Relaxed structures from a DFT study of Be on Hf's site in HfO2 (P42/nmc)

They can include metastable forms and reference structures, such as a clean host or a free molecule. Learned potentials proposed many of the starting structures, and made any amorphous part.

A periodic cell (BeHf19O40, charge -2), relaxed in r2SCAN:
60
Lattice="3.5764 7.1528 -5.2019 3.5764 7.1528 5.2019 7.1528 -3.5764 -5.2019" pbc="T T T"
O 9.917 2.694 -8.097
O 8.222 4.524 -7.618
Hf 6.414 4.494 -6.654
Hf 9.907 4.528 -6.434
O 6.514 2.715 -5.709
O 9.689 2.657 -5.579
O 6.169 6.163 -5.459
O 9.944 6.389 -5.532
O 13.431 9.896 -5.478
O 8.123 4.571 -4.982
O 7.945 7.946 -5.034
O 8.056 0.78 -4.921
O 11.723 8.145 -4.912
O 4.269 4.321 -4.833
O 4.7 8.06 -4.685
Hf 8.006 2.704 -4.039
Hf 4.494 6.164 -3.971
Hf 11.543 6.374 -3.962
Hf 8.132 9.727 -4.022
Hf 11.721 9.936 -3.922
Hf 4.299 2.579 -3.8
Hf 7.965 6.291 -3.834
Hf 8.255 -0.899 -3.696
O 6.22 2.443 -3.111
O 9.877 10.2 -3.085
O 9.751 2.762 -2.979
O 6.312 -0.801 -2.948
O 9.814 6.023 -2.932
O 6.189 6.09 -2.886
O 6.485 10.13 -2.876
O 2.51 2.625 -2.787
O 8.338 8.089 -2.599
O 4.383 0.903 -2.36
O 7.863 4.362 -2.369
O 11.528 8.084 -2.377
O 8.115 0.86 -2.269
O 4.414 4.322 -2.246
O 8.078 11.943 -2.116
O 4.6 8.268 -2.037
Hf 6.25 0.958 -1.47
Hf 9.675 4.381 -1.465
Hf 2.576 4.444 -1.294
Hf 2.638 0.859 -1.2
Hf 6.143 4.727 -1.188
Hf 9.773 7.968 -1.229
Hf 6.31 11.465 -1.215
Be 5.51 8.096 -0.696
O 6.115 2.681 -0.441
O 9.732 6.121 -0.364
O 6.117 6.563 -0.27
O 2.779 2.693 -0.238
O 6.106 9.612 -0.203
O 7.872 4.521 0.201
O 8.313 8.099 0.284
O 4.537 4.546 0.362
O 4.239 8.04 0.455
Hf 8.14 6.32 1.221
Hf 4.518 6.249 1.469
O 6.382 6.224 2.311
O 4.452 7.821 3.078

A periodic cell (BeHf19O40), relaxed in r2SCAN:
60
Lattice="3.5764 7.1528 -5.2019 3.5764 7.1528 5.2019 7.1528 -3.5764 -5.2019" pbc="T T T"
O 9.881 2.891 -8.088
O 7.914 4.433 -7.574
Hf 6.157 4.481 -6.553
Hf 9.667 4.529 -6.486
O 6.346 2.752 -5.556
O 9.888 2.692 -5.487
O 6.235 6.225 -5.532
O 9.911 6.347 -5.527
O 13.497 9.772 -5.533
O 8.047 0.989 -5.001
O 4.427 4.369 -5.01
O 11.819 8.003 -4.954
O 8.155 4.55 -4.941
O 7.963 8.086 -4.894
O 4.654 8.023 -4.717
Hf 7.982 -0.78 -4.038
Hf 4.404 6.124 -4.017
Hf 4.422 2.604 -3.94
Hf 7.963 2.74 -3.944
Hf 11.537 6.336 -3.852
Hf 7.929 9.847 -3.895
Hf 11.586 9.842 -3.928
Hf 7.907 6.332 -3.834
O 9.758 6.474 -2.95
O 6.159 10 -2.97
O 6.318 -1.197 -2.936
O 2.641 2.569 -2.936
O 6.221 2.744 -2.905
O 9.749 2.734 -2.918
O 6.122 6.079 -2.947
O 9.746 9.727 -2.939
O 7.959 0.873 -2.373
O 4.37 4.445 -2.369
O 11.654 8.105 -2.408
O 7.981 11.649 -2.39
O 4.466 0.811 -2.283
O 8.027 4.556 -2.339
O 7.827 8.003 -2.186
Hf 2.627 0.913 -1.306
Hf 6.249 0.977 -1.313
Hf 9.752 4.372 -1.307
Hf 2.638 4.533 -1.329
Hf 6.209 4.642 -1.338
Hf 9.73 8.041 -1.34
Hf 6.209 11.347 -1.3
O 4.661 8.029 -1.175
Be 6.601 7.991 -1.065
O 10.085 6.193 -0.438
O 6.537 9.553 -0.369
O 2.684 2.75 -0.347
O 6.411 2.705 -0.31
O 6.527 6.431 -0.333
O 4.603 4.495 0.242
O 8.148 4.471 0.262
O 4.446 8.059 0.3
O 8.525 7.978 0.431
Hf 4.363 6.201 1.334
Hf 7.983 6.233 1.295
O 6.189 6.291 2.281
O 4.387 8.065 2.863

A periodic cell (BeHf19O40, charge +2), relaxed in r2SCAN:
60
Lattice="3.5764 7.1528 -5.2019 3.5764 7.1528 5.2019 7.1528 -3.5764 -5.2019" pbc="T T T"
O 9.791 2.724 -8.097
O 7.989 4.564 -7.555
Hf 9.911 4.458 -6.694
Hf 6.276 4.418 -6.427
O 10.145 2.813 -5.503
O 6.069 6.294 -5.529
O 13.393 9.982 -5.511
O 6.12 2.609 -5.398
O 10.034 6.094 -5.39
O 7.952 4.436 -4.959
O 8.102 7.901 -5.016
O 8.285 0.961 -4.891
O 11.908 7.942 -4.936
Hf 4.405 6.386 -3.982
Hf 11.597 9.782 -3.962
Hf 7.978 6.186 -3.868
Hf 7.978 9.675 -3.948
Hf 8.204 -0.762 -3.778
Hf 8.082 2.714 -3.844
Hf 4.558 2.866 -3.698
Hf 11.535 6.381 -3.678
O 6.19 6.052 -2.968
O 9.896 2.615 -2.939
O 9.751 9.792 -2.86
O 6.325 -0.947 -2.833
O 2.681 2.744 -2.835
O 6.343 2.841 -2.826
O 9.726 6.408 -2.794
O 6.366 10.165 -2.805
O 4.602 0.957 -2.398
O 7.763 7.972 -2.394
O 8.009 0.96 -2.317
O 4.443 4.413 -2.263
O 8.137 4.499 -2.313
O 4.653 7.915 -2.313
O 11.561 8.078 -2.293
O 8.211 11.898 -2.336
Be 6.148 7.305 -1.743
Hf 9.579 8.141 -1.476
Hf 6.349 11.867 -1.46
Hf 2.716 0.886 -1.442
Hf 6.299 4.388 -1.276
Hf 6.294 0.732 -1.239
Hf 2.667 4.471 -1.234
Hf 9.823 4.694 -1.168
O 6.199 6.221 -0.431
O 6.236 8.645 -0.346
O 6.389 2.53 -0.242
O 2.73 2.602 -0.224
O 9.524 6.545 -0.198
O 7.789 11.559 0.222
O 4.556 4.343 0.293
O 7.994 4.481 0.306
O 7.512 8.322 0.322
O 0.684 1.084 0.352
O 5.086 8.278 0.443
Hf 4.581 6.14 1.197
Hf 8.042 6.253 1.314
O 6.292 6.534 2.24
O 4.388 8.229 2.921

A periodic cell (BeHf19O40, charge -1, atomic moments summing to 0.9 μB), relaxed in r2SCAN:
60
Lattice="3.5764 7.1528 -5.2019 3.5764 7.1528 5.2019 7.1528 -3.5764 -5.2019" pbc="T T T"
O 9.969 2.84 -8.084
O 8.072 4.388 -7.535
Hf 6.36 4.423 -6.529
Hf 9.955 4.528 -6.46
O 6.116 6.18 -5.562
O 9.735 2.656 -5.522
O 9.787 6.361 -5.498
O 13.388 9.812 -5.479
O 6.285 2.737 -5.449
O 11.699 8.05 -4.959
O 7.984 0.886 -4.942
O 8.078 4.525 -4.911
O 7.878 8.053 -4.845
Hf 8.098 2.681 -3.968
Hf 4.456 6.074 -4.039
Hf 11.599 6.264 -3.959
Hf 8.096 -0.897 -3.889
Hf 11.676 9.833 -3.862
Hf 8.095 9.877 -3.945
Hf 4.603 2.617 -3.781
Hf 8.026 6.285 -3.804
O 6.335 10.235 -3.091
O 6.175 5.947 -3.013
O 6.294 -1.065 -2.888
O 9.831 2.598 -2.882
O 9.843 6.47 -2.885
O 6.37 2.772 -2.822
O 9.812 9.729 -2.848
O 11.692 8.127 -2.377
O 7.998 0.853 -2.346
O 4.403 4.355 -2.325
O 8.125 4.59 -2.279
O 8.163 11.712 -2.311
O 4.563 0.951 -2.245
O 7.811 7.973 -2.17
O 4.788 8.313 -2.066
Hf 6.275 11.511 -1.402
Hf 2.714 0.865 -1.313
Hf 6.334 0.982 -1.252
Hf 9.845 4.415 -1.257
Hf 2.641 4.496 -1.298
Hf 6.25 4.654 -1.296
Be 6.315 7.97 -1.299
Hf 9.696 8.028 -1.301
O 5.98 9.518 -0.574
O 2.624 2.69 -0.406
O 6.197 6.504 -0.402
O 9.864 6.196 -0.297
O 6.246 2.702 -0.223
O 7.75 11.408 0.246
O 4.56 4.534 0.259
O 7.947 4.488 0.289
O 0.938 0.84 0.444
O 8.345 8.053 0.392
O 4.031 8.036 0.477
Hf 4.528 6.289 1.331
Hf 8.134 6.263 1.269
O 6.251 9.639 2.129
O 6.354 6.376 2.26
O 4.452 7.996 2.979

A periodic cell (BeHf19O40, charge +1, atomic moments summing to 0.9 μB), relaxed in r2SCAN:
60
Lattice="3.5764 7.1528 -5.2019 3.5764 7.1528 5.2019 7.1528 -3.5764 -5.2019" pbc="T T T"
O 9.761 2.701 -8.095
O 7.978 4.453 -7.585
Hf 9.854 4.461 -6.666
Hf 6.296 4.418 -6.467
O 10.183 2.808 -5.514
O 6.181 6.239 -5.545
O 13.411 9.962 -5.498
O 6.323 2.687 -5.436
O 10.056 6.139 -5.39
O 8.102 4.463 -4.986
O 8.153 7.958 -4.903
O 11.847 8.017 -4.894
O 8.354 0.971 -4.838
Hf 11.547 9.892 -3.951
Hf 8.118 -0.825 -3.866
Hf 7.957 6.198 -3.88
Hf 4.388 6.282 -3.928
Hf 7.934 9.723 -3.883
Hf 4.526 2.736 -3.766
Hf 8.048 2.724 -3.849
Hf 11.48 6.472 -3.642
O 6.186 5.961 -3.009
O 9.899 2.604 -2.927
O 2.665 2.691 -2.895
O 6.286 2.84 -2.851
O 9.724 9.705 -2.858
O 6.3 -0.947 -2.817
O 9.661 6.44 -2.76
O 6.27 10.153 -2.825
O 8.193 11.817 -2.375
O 4.546 0.95 -2.263
O 7.976 1 -2.296
O 4.401 4.434 -2.307
O 8.126 4.459 -2.333
O 4.592 7.883 -2.342
O 7.659 7.981 -2.3
O 11.554 8.029 -2.219
Be 6.129 7.494 -1.62
Hf 6.305 11.841 -1.466
Hf 2.621 0.883 -1.393
Hf 6.248 4.461 -1.325
Hf 9.48 8.112 -1.343
Hf 6.291 0.8 -1.185
Hf 2.643 4.493 -1.249
Hf 9.82 4.624 -1.204
O 6.139 6.298 -0.455
O 5.85 8.818 -0.446
O 2.751 2.625 -0.265
O 6.432 2.619 -0.267
O 9.875 6.41 -0.19
O 7.773 11.482 0.185
O 0.892 0.955 0.291
O 4.589 4.344 0.273
O 8.029 4.579 0.274
O 8.133 8.162 0.336
O 4.974 8.328 0.444
Hf 4.579 6.123 1.186
Hf 8.099 6.377 1.286
O 6.304 6.518 2.211
O 4.362 8.209 2.862

A periodic cell (BeHf19O40, charge +2), relaxed in r2SCAN:
60
Lattice="3.5764 7.1528 -5.2019 3.5764 7.1528 5.2019 7.1528 -3.5764 -5.2019" pbc="T T T"
O 9.867 2.811 -8.888
O 9.927 6.062 -7.884
O 8.011 4.261 -7.527
Hf 6.15 4.482 -6.624
Hf 9.627 4.627 -6.204
O 6.091 6.223 -5.619
O 6.294 2.83 -5.399
O 9.685 2.692 -5.346
O 9.787 6.52 -5.273
O 11.913 8.061 -4.972
O 7.894 0.966 -4.897
O 8.085 4.653 -4.861
O 7.693 8.085 -4.682
Hf 4.734 6.147 -4.06
Hf 11.75 6.217 -3.973
Hf 7.926 9.978 -3.973
Hf 8.018 -0.768 -3.926
Hf 7.977 2.798 -3.941
Hf 11.353 9.797 -3.861
Hf 4.466 2.722 -3.822
Hf 8.188 6.433 -3.618
O 9.887 2.716 -2.936
O 6.321 6.031 -2.918
O 6.187 9.789 -2.88
O 2.683 2.752 -2.801
O 6.297 2.753 -2.776
O 9.624 9.691 -2.794
O 10.084 6.365 -2.701
O 3.44 6.869 -2.461
O 7.982 11.565 -2.481
O 8.066 0.847 -2.382
O 4.477 4.471 -2.437
O 8.195 4.571 -2.299
O 11.728 8.397 -2.284
O 4.505 0.902 -2.152
O 8.041 7.755 -1.956
O 9.902 2.6 -1.436
Hf 6.35 0.977 -1.333
Hf 2.773 4.584 -1.326
Hf 6.333 4.657 -1.322
Hf 9.99 4.687 -1.348
Hf 6.269 11.161 -1.329
Hf 2.724 0.975 -1.183
Hf 9.896 8.143 -1.187
Be 7.067 7.919 -0.675
O 2.647 2.862 -0.251
O 6.351 6.479 -0.253
O 6.22 2.622 -0.152
O 6.391 9.454 -0.193
O 9.884 6.255 -0.124
O 4.577 4.593 0.129
O 7.87 11.572 0.133
O 8.014 4.42 0.236
O 4.19 8.105 0.212
O 0.938 0.91 0.311
O 8.311 8.021 0.518
Hf 4.66 6.366 1.181
Hf 8.165 6.131 1.35
O 6.347 6.113 2.267
O 4.604 8.014 2.791

A periodic cell (BeHf19O40), relaxed in r2SCAN:
60
Lattice="3.5764 7.1528 -5.2019 3.5764 7.1528 5.2019 7.1528 -3.5764 -5.2019" pbc="T T T"
O 9.837 2.581 -8.064
O 8.066 4.318 -7.492
Hf 6.34 4.48 -6.49
Hf 10.004 4.527 -6.466
O 9.921 2.71 -5.46
O 6.175 6.262 -5.518
O 6.239 2.772 -5.432
O 9.809 6.361 -5.433
O 13.373 9.97 -5.43
O 8.103 0.981 -4.885
O 4.167 4.407 -4.864
O 8.102 4.506 -4.897
O 11.834 7.999 -4.913
O 7.934 8.09 -4.868
Hf 7.987 -0.782 -3.937
Hf 8.102 2.762 -3.857
Hf 4.441 6.325 -3.9
Hf 7.97 6.307 -3.864
Hf 8.128 9.925 -3.949
Hf 11.632 9.874 -3.877
Hf 4.592 2.745 -3.765
Hf 11.483 6.33 -3.783
O 6.188 5.779 -3.032
O 9.915 2.579 -2.865
O 9.792 9.634 -2.85
O 6.272 9.86 -2.897
O 6.285 -1.026 -2.845
O 6.353 2.677 -2.8
O 9.732 6.3 -2.789
O 8.058 0.841 -2.317
O 4.539 0.889 -2.254
O 4.644 7.78 -2.271
O 11.564 7.962 -2.269
O 8.138 11.545 -2.278
O 4.404 4.223 -2.164
O 8.118 4.382 -2.249
O 7.763 7.769 -2.235
Be 6.204 7.705 -1.536
O 6.241 9.646 -1.426
Hf 2.7 0.944 -1.296
Hf 6.328 0.936 -1.274
Hf 2.582 4.562 -1.29
Hf 6.258 4.573 -1.256
Hf 9.56 8.097 -1.296
Hf 6.319 11.796 -1.318
Hf 9.841 4.572 -1.245
O 6.212 6.481 -0.416
O 2.702 2.766 -0.265
O 6.315 2.647 -0.193
O 9.861 6.325 -0.211
O 0.927 0.968 0.318
O 4.678 4.547 0.344
O 7.938 4.558 0.34
O 4.292 8.184 0.348
O 8.207 8.144 0.37
Hf 4.547 6.394 1.234
Hf 8.061 6.37 1.292
O 6.236 9.654 2.114
O 6.3 6.338 2.293
O 4.435 8.071 2.929

A periodic cell (BeHf19O40, charge +2), relaxed in HSE06:
60
Lattice="3.5764 7.1528 -5.2019 3.5764 7.1528 5.2019 7.1528 -3.5764 -5.2019" pbc="T T T"
O 9.789 2.715 -8.075
O 7.987 4.561 -7.574
Hf 9.901 4.455 -6.699
Hf 6.266 4.414 -6.429
O 10.142 2.822 -5.488
O 6.07 6.292 -5.517
O 13.385 9.976 -5.486
O 6.115 2.604 -5.386
O 10.03 6.094 -5.371
O 7.953 4.436 -4.979
O 8.101 7.91 -5.028
O 11.905 7.935 -4.955
O 8.286 0.966 -4.901
Hf 4.404 6.376 -3.973
Hf 11.603 9.78 -3.966
Hf 7.982 6.185 -3.87
Hf 7.978 9.686 -3.942
Hf 8.201 -0.765 -3.787
Hf 8.085 2.716 -3.842
Hf 4.56 2.861 -3.701
Hf 11.54 6.376 -3.677
O 6.201 6.053 -2.952
O 9.898 2.623 -2.924
O 6.323 -0.948 -2.82
O 2.684 2.744 -2.809
O 6.34 2.835 -2.818
O 9.73 6.398 -2.786
O 9.756 9.802 -2.848
O 6.357 10.159 -2.802
O 4.604 0.953 -2.41
O 7.766 7.97 -2.4
O 8.202 11.876 -2.356
O 8.01 0.96 -2.331
O 4.448 4.431 -2.283
O 8.137 4.494 -2.334
O 4.657 7.906 -2.313
O 11.558 8.084 -2.308
Be 6.15 7.298 -1.756
Hf 9.587 8.138 -1.475
Hf 6.344 11.856 -1.454
Hf 2.713 0.895 -1.437
Hf 6.299 4.4 -1.279
Hf 6.297 0.732 -1.235
Hf 2.674 4.479 -1.239
Hf 9.817 4.689 -1.165
O 6.201 6.234 -0.426
O 6.243 8.641 -0.343
O 6.385 2.534 -0.231
O 2.725 2.608 -0.21
O 9.534 6.546 -0.193
O 7.797 11.558 0.208
O 0.688 1.075 0.342
O 4.551 4.352 0.271
O 7.995 4.486 0.285
O 7.469 8.335 0.331
O 5.133 8.297 0.446
Hf 4.583 6.151 1.197
Hf 8.038 6.255 1.315
O 6.292 6.52 2.259
O 4.384 8.219 2.908

A periodic cell (BeHf19O40, charge +1, net moment 1 μB), relaxed in HSE06:
60
Lattice="3.5764 7.1528 -5.2019 3.5764 7.1528 5.2019 7.1528 -3.5764 -5.2019" pbc="T T T"
O 9.761 2.698 -8.072
O 7.975 4.449 -7.601
Hf 9.843 4.456 -6.667
Hf 6.29 4.415 -6.461
O 10.18 2.814 -5.501
O 6.173 6.237 -5.534
O 13.398 9.957 -5.468
O 6.32 2.689 -5.415
O 10.052 6.138 -5.372
O 8.099 4.464 -5.011
O 8.147 7.957 -4.91
O 11.844 8.008 -4.909
O 8.355 0.976 -4.838
Hf 11.549 9.888 -3.95
Hf 8.121 -0.824 -3.874
Hf 7.959 6.195 -3.882
Hf 4.391 6.278 -3.922
Hf 7.936 9.729 -3.888
Hf 4.534 2.733 -3.76
Hf 8.045 2.727 -3.843
Hf 11.478 6.469 -3.632
O 6.195 5.957 -2.999
O 9.897 2.608 -2.909
O 2.664 2.685 -2.887
O 6.299 -0.952 -2.805
O 6.287 2.833 -2.835
O 9.721 9.712 -2.838
O 6.273 10.156 -2.83
O 9.662 6.436 -2.746
O 4.597 7.874 -2.354
O 8.189 11.808 -2.387
O 4.548 0.946 -2.271
O 7.975 0.99 -2.306
O 4.403 4.443 -2.32
O 8.129 4.456 -2.349
O 7.658 7.98 -2.314
O 11.55 8.043 -2.223
Be 6.136 7.493 -1.639
Hf 6.301 11.829 -1.458
Hf 2.618 0.89 -1.393
Hf 6.25 4.469 -1.324
Hf 9.479 8.109 -1.339
Hf 6.291 0.797 -1.183
Hf 2.65 4.499 -1.25
Hf 9.821 4.615 -1.202
O 6.142 6.315 -0.454
O 5.863 8.821 -0.454
O 2.745 2.63 -0.256
O 6.423 2.618 -0.251
O 9.881 6.4 -0.183
O 7.779 11.478 0.176
O 0.892 0.949 0.268
O 4.584 4.356 0.257
O 8.02 4.58 0.26
O 8.148 8.158 0.332
O 4.999 8.358 0.41
Hf 4.575 6.134 1.191
Hf 8.101 6.384 1.289
O 6.301 6.52 2.22
O 4.359 8.203 2.844

A periodic cell (BeHf19O40), relaxed in HSE06:
60
Lattice="3.5764 7.1528 -5.2019 3.5764 7.1528 5.2019 7.1528 -3.5764 -5.2019" pbc="T T T"
O 9.887 2.89 -8.075
O 7.919 4.426 -7.59
Hf 6.162 4.478 -6.555
Hf 9.673 4.529 -6.487
O 9.885 2.693 -5.474
O 6.345 2.754 -5.537
O 6.233 6.223 -5.518
O 9.916 6.347 -5.516
O 13.485 9.78 -5.519
O 8.049 0.988 -5.017
O 4.42 4.371 -5.027
O 8.148 4.55 -4.954
O 11.82 8.002 -4.966
O 7.97 8.086 -4.908
O 4.655 8.026 -4.728
Hf 7.987 -0.776 -4.037
Hf 4.406 6.124 -4.018
Hf 4.421 2.607 -3.937
Hf 7.963 2.739 -3.942
Hf 11.534 6.333 -3.857
Hf 7.933 9.85 -3.896
Hf 11.589 9.844 -3.927
Hf 7.904 6.333 -3.834
O 6.161 9.992 -2.962
O 6.322 -1.196 -2.928
O 2.64 2.569 -2.922
O 6.22 2.74 -2.884
O 9.751 2.728 -2.905
O 6.12 6.087 -2.933
O 9.756 6.459 -2.937
O 9.746 9.726 -2.921
O 7.96 0.877 -2.387
O 4.371 4.442 -2.387
O 8.019 4.551 -2.357
O 11.655 8.104 -2.422
O 7.984 11.645 -2.403
O 4.466 0.806 -2.295
O 7.818 8.002 -2.188
Hf 2.63 0.911 -1.307
Hf 6.246 0.98 -1.312
Hf 9.747 4.377 -1.316
Hf 2.639 4.535 -1.329
Hf 6.205 4.643 -1.334
Hf 9.732 8.046 -1.342
Hf 6.21 11.349 -1.304
O 4.672 8.028 -1.159
Be 6.604 7.995 -1.061
O 10.079 6.192 -0.429
O 6.533 9.543 -0.359
O 2.688 2.75 -0.337
O 6.403 2.703 -0.29
O 6.524 6.446 -0.321
O 4.601 4.501 0.226
O 8.137 4.475 0.244
O 4.449 8.059 0.269
O 8.528 7.981 0.426
Hf 4.364 6.205 1.334
Hf 7.985 6.236 1.297
O 6.19 6.288 2.297
O 4.388 8.06 2.846

A periodic cell (BeHf19O40, charge -1, net moment 1 μB), relaxed in HSE06:
60
Lattice="3.5764 7.1528 -5.2019 3.5764 7.1528 5.2019 7.1528 -3.5764 -5.2019" pbc="T T T"
O 9.974 2.847 -8.068
O 8.064 4.386 -7.553
Hf 6.359 4.422 -6.532
Hf 9.955 4.528 -6.461
O 9.736 2.649 -5.505
O 6.117 6.174 -5.548
O 9.788 6.366 -5.478
O 13.388 9.821 -5.462
O 6.287 2.742 -5.432
O 7.985 0.886 -4.957
O 11.704 8.047 -4.976
O 8.08 4.525 -4.929
O 7.882 8.052 -4.862
Hf 8.097 2.682 -3.966
Hf 4.456 6.072 -4.039
Hf 11.599 6.262 -3.959
Hf 8.095 -0.898 -3.886
Hf 11.679 9.833 -3.86
Hf 8.092 9.873 -3.943
Hf 4.602 2.621 -3.776
Hf 8.028 6.286 -3.803
O 2.674 2.491 -3.059
O 6.334 10.239 -3.092
O 6.177 5.954 -3.001
O 6.29 -1.059 -2.875
O 9.831 2.6 -2.863
O 9.847 6.463 -2.87
O 6.366 2.771 -2.806
O 9.809 9.729 -2.833
O 7.989 0.861 -2.364
O 11.699 8.13 -2.393
O 4.564 0.946 -2.26
O 4.4 4.357 -2.337
O 8.129 4.585 -2.296
O 8.167 11.713 -2.327
O 7.802 7.975 -2.184
O 4.8 8.32 -2.06
Hf 6.273 11.519 -1.408
Hf 2.711 0.865 -1.312
Hf 6.333 0.978 -1.253
Hf 9.846 4.419 -1.258
Hf 2.644 4.494 -1.297
Hf 6.25 4.647 -1.295
Be 6.317 7.959 -1.305
Hf 9.698 8.029 -1.3
O 5.967 9.502 -0.584
O 2.631 2.694 -0.39
O 6.203 6.508 -0.387
O 9.86 6.194 -0.281
O 6.247 2.693 -0.208
O 4.556 4.533 0.243
O 7.75 11.407 0.233
O 7.949 4.491 0.272
O 0.939 0.838 0.424
O 8.335 8.057 0.38
O 4.027 8.032 0.479
Hf 4.533 6.287 1.333
Hf 8.131 6.265 1.266
O 6.356 6.37 2.277
O 4.449 7.998 2.966

A periodic cell (BeHf19O40, charge -2), relaxed in HSE06:
60
Lattice="3.5764 7.1528 -5.2019 3.5764 7.1528 5.2019 7.1528 -3.5764 -5.2019" pbc="T T T"
O 9.916 2.696 -8.078
O 8.219 4.519 -7.633
Hf 6.415 4.49 -6.655
Hf 9.908 4.527 -6.439
O 6.501 2.712 -5.693
O 9.698 2.658 -5.559
O 9.942 6.386 -5.518
O 13.434 9.898 -5.458
O 6.168 6.16 -5.446
O 7.948 7.945 -5.05
O 8.125 4.57 -4.998
O 8.051 0.78 -4.935
O 11.726 8.142 -4.931
O 4.275 4.326 -4.848
O 4.69 8.056 -4.699
Hf 8.005 2.704 -4.038
Hf 4.494 6.164 -3.966
Hf 11.545 6.377 -3.962
Hf 8.132 9.724 -4.026
Hf 11.721 9.932 -3.919
Hf 4.299 2.585 -3.802
Hf 7.965 6.29 -3.837
Hf 8.25 -0.902 -3.697
O 6.218 2.447 -3.097
O 9.875 10.187 -3.073
O 9.75 2.756 -2.963
O 6.309 -0.806 -2.934
O 9.814 6.03 -2.917
O 6.191 6.102 -2.877
O 6.48 10.12 -2.871
O 2.514 2.63 -2.772
O 8.336 8.08 -2.612
O 4.38 0.903 -2.371
O 7.869 4.369 -2.387
O 11.537 8.095 -2.394
O 8.109 0.861 -2.284
O 4.415 4.322 -2.264
O 8.081 11.935 -2.13
O 4.611 8.266 -2.037
Hf 6.247 0.955 -1.469
Hf 9.675 4.383 -1.461
Hf 2.582 4.447 -1.292
Hf 2.633 0.861 -1.201
Hf 6.144 4.73 -1.192
Hf 9.777 7.966 -1.235
Hf 6.31 11.465 -1.222
Be 5.507 8.094 -0.681
O 6.123 2.68 -0.428
O 9.739 6.126 -0.35
O 6.122 6.568 -0.253
O 2.775 2.695 -0.226
O 6.106 9.606 -0.189
O 7.873 4.52 0.191
O 4.533 4.545 0.341
O 8.314 8.103 0.279
O 4.235 8.043 0.444
Hf 8.137 6.322 1.221
Hf 4.518 6.248 1.469
O 6.382 6.226 2.325
O 4.448 7.827 3.06

A periodic cell (BeHf19O40, charge +2), relaxed in HSE06:
60
Lattice="3.5764 7.1528 -5.2019 3.5764 7.1528 5.2019 7.1528 -3.5764 -5.2019" pbc="T T T"
O 9.872 2.834 -8.85
O 9.927 6.073 -7.87
O 10.581 3.313 -7.691
O 8.009 4.267 -7.545
Hf 6.145 4.479 -6.627
Hf 9.634 4.634 -6.209
O 6.102 6.222 -5.612
O 6.295 2.828 -5.382
O 9.697 2.691 -5.34
O 9.794 6.518 -5.259
O 11.917 8.055 -4.98
O 7.904 0.965 -4.909
O 8.081 4.649 -4.876
O 7.702 8.082 -4.703
Hf 4.733 6.144 -4.061
Hf 11.744 6.215 -3.964
Hf 7.926 9.973 -3.973
Hf 8.02 -0.769 -3.928
Hf 7.981 2.799 -3.94
Hf 11.356 9.799 -3.86
Hf 4.468 2.718 -3.819
Hf 8.185 6.429 -3.618
O 9.885 2.723 -2.895
O 6.313 6.046 -2.906
O 6.184 9.766 -2.87
O 2.684 2.747 -2.779
O 6.298 2.758 -2.755
O 9.629 9.699 -2.781
O 10.078 6.374 -2.688
O 4.47 4.481 -2.453
O 7.971 11.564 -2.493
O 8.071 0.848 -2.393
O 8.188 4.574 -2.317
O 11.729 8.393 -2.293
O 4.507 0.896 -2.179
O 8.026 7.767 -1.96
O 9.899 2.594 -1.453
Hf 6.352 0.975 -1.336
Hf 2.77 4.573 -1.32
Hf 6.331 4.65 -1.322
Hf 9.98 4.686 -1.345
Hf 6.269 11.15 -1.326
Hf 2.723 0.973 -1.192
Hf 9.888 8.139 -1.188
Be 7.076 7.919 -0.661
O 2.647 2.857 -0.234
O 6.368 6.487 -0.235
O 6.397 9.445 -0.171
O 6.218 2.619 -0.14
O 9.881 6.253 -0.113
O 4.583 4.591 0.114
O 7.874 11.569 0.121
O 8.027 4.418 0.216
O 4.197 8.107 0.198
O 0.93 0.905 0.29
O 8.318 8.023 0.498
Hf 4.651 6.37 1.18
Hf 8.155 6.134 1.349
O 6.337 6.113 2.279
O 4.597 8.016 2.777

A periodic cell (BeHf19O40, charge +2), relaxed in DD-RSH-CAM:
60
Lattice="3.5764 7.1528 -5.2019 3.5764 7.1528 5.2019 7.1528 -3.5764 -5.2019" pbc="T T T"
O 9.788 2.722 -8.082
O 7.989 4.562 -7.568
Hf 9.906 4.453 -6.703
Hf 6.264 4.422 -6.427
O 10.143 2.82 -5.494
O 6.07 6.3 -5.519
O 13.386 9.977 -5.492
O 6.104 2.606 -5.401
O 10.032 6.094 -5.379
O 7.941 4.438 -4.968
O 8.107 7.914 -5.021
O 11.896 7.941 -4.951
O 8.29 0.97 -4.898
Hf 4.404 6.381 -3.972
Hf 11.604 9.783 -3.971
Hf 7.982 6.191 -3.864
Hf 7.978 9.689 -3.942
Hf 8.201 -0.758 -3.79
Hf 8.083 2.718 -3.839
Hf 4.556 2.861 -3.707
Hf 11.544 6.375 -3.678
O 9.9 2.622 -2.929
O 6.201 6.059 -2.95
O 9.76 9.796 -2.858
O 6.326 -0.949 -2.824
O 2.685 2.745 -2.809
O 6.336 2.835 -2.829
O 9.735 6.397 -2.792
O 6.356 10.167 -2.814
O 4.603 0.951 -2.405
O 7.773 7.965 -2.395
O 8.198 11.87 -2.354
O 8.012 0.964 -2.329
O 4.449 4.425 -2.283
O 8.137 4.495 -2.33
O 4.658 7.896 -2.308
O 11.563 8.079 -2.309
Be 6.144 7.289 -1.751
Hf 9.595 8.136 -1.484
Hf 6.345 11.864 -1.459
Hf 2.713 0.898 -1.443
Hf 6.298 4.401 -1.285
Hf 6.298 0.735 -1.234
Hf 2.678 4.475 -1.24
Hf 9.815 4.69 -1.163
O 6.191 6.225 -0.432
O 6.243 8.616 -0.322
O 6.388 2.538 -0.24
O 2.728 2.607 -0.215
O 9.524 6.548 -0.201
O 7.801 11.565 0.213
O 4.548 4.351 0.271
O 7.999 4.488 0.289
O 0.683 1.08 0.35
O 7.441 8.33 0.351
O 5.149 8.292 0.465
Hf 4.585 6.146 1.195
Hf 8.043 6.25 1.321
O 6.292 6.506 2.258
O 4.386 8.228 2.919
